Pt2IrAl6 (P-3m1)

Pt2IrAl6 was modelled from Pt2CuAl6 (P-3m1; itself made from PtAl2 by substitution) by replacing Cu by Ir.

How was it computed?
We optimised the atoms and lattice with plane-wave PBE in VASP, keeping the symmetry. For comparison we relaxed it with the machine-learned potential SevenNet-l3i5.

Computing times, on virtual CPUs of a shared server
Method | k-points | One run
PBE (VASP) | 9×9×3 | 1.8 min on 1 CPU
revTPSS (VASP) | 9×9×3 | 5.7 min on 2 CPUs
SevenNet-l3i5 | n/a | under 1 s on 1 CPU
One run is the wall time to compute the 9-atom cell from scratch, at fixed geometry with those k-points, plus any analysis of its bands, orbitals and charges, which differs between methods.

The density of states is a broadened average over interpolated bands, and can be 20% or more from the value at the Fermi level itself.

Where are the atoms?
{"space_group": "P-3m1 (No. 164)", "abc_angstrom": [4.185, 4.185, 10.302], "angles": [90, 90, 120], "sites": [["Al", "2d", 0.6667, 0.3333, 0.4166], ["Al", "2c", 0, 0, 0.2459], ["Al", "2d", 0.3333, 0.6667, 0.0808], ["Ir", "1a", 0, 0, 0], ["Pt", "2d", 0.3333, 0.6667, 0.3337]]}

What does the calculation predict?
Method | Formation energy (eV/atom) | Volume per atom (Å³) | Bulk modulus (GPa) | Density of states at E_F (states/eV per atom)
PBE | −0.834 | 17.36 | n/a | 0.43
SevenNet-l3i5 | −0.855 | 17.50 | 129 | n/a

It has no band gap in PBE.

What is known of its stability?
At 0 K, SevenNet-l3i5 finds no imaginary vibration in a supercell of 36 atoms.